Computed properties of Bi12GeSe20 (I23)

This crystal was modelled from Bi12GeO20 (I23) by replacing O by Se.

Method
The geometry is from r2SCAN (VASP, 520 eV cutoff) under symmetry constraints. Single-point runs followed with the hybrid HSE06 (VASP). Values from PBEsol (VASP) follow a separate relaxation.

Computing times, on virtual CPUs of a shared AMD EPYC server
Method | k-points | One run
r2SCAN (VASP) | 3×3×3 | not given
r2SCAN (GPAW) | 3×3×3 | 79 min on 16 CPUs
PBEsol (VASP) | 3×3×3 | not given
MGGAC (VASP) | 3×3×3 | not given
SCAN (VASP) | 3×3×3 | not given
HSE06 (VASP) | 2×2×2 | not given
One run is the wall time to compute the 33-atom cell from scratch, at fixed geometry with those k-points, plus any analysis of its bands, orbitals and charges, which differs between methods.

Spin-orbit coupling is left out of the properties listed below, though the crystal holds Bi.

Structure
data_Bi12GeSe20
_symmetry_space_group_name_H-M 'I23'
_symmetry_Int_Tables_number 197
_cell_length_a 12.586
_cell_length_b 12.586
_cell_length_c 12.586
_cell_angle_alpha 90
_cell_angle_beta 90
_cell_angle_gamma 90
loop_
_atom_site_label
_atom_site_fract_x
_atom_site_fract_y
_atom_site_fract_z
Se1 0.1087 0.1087 0.8913
Se2 0.2041 0.2041 0.2041
Se3 0.0085 0.2277 0.6272
Ge1 0 0 0
Bi1 0.0133 0.3178 0.1812

Ge has 4 Se at 2.37 Å; Bi has 5 Se at 2.68 to 3.19 Å.

Stability
At 0 K, the machine-learned potential MACE-MPA-0+D3(BJ) finds no imaginary vibration at the zone centre.

Properties
Property | r2SCAN | HSE06 | PBEsol
Band gap (eV) | 1.21 | 1.55 | 0.77
Formation energy (eV/atom) | −0.335 | n/a | −0.277
Volume per atom (Å³) | 30.21 | n/a | 28.46
Harmonic-mean electron mass (m_e) | n/a | n/a | 0.281
Harmonic-mean hole mass (m_e) | 0.83 | n/a | n/a

In r2SCAN the gap is indirect; the valence edge is mainly Se p; the conduction edge is mainly Bi p.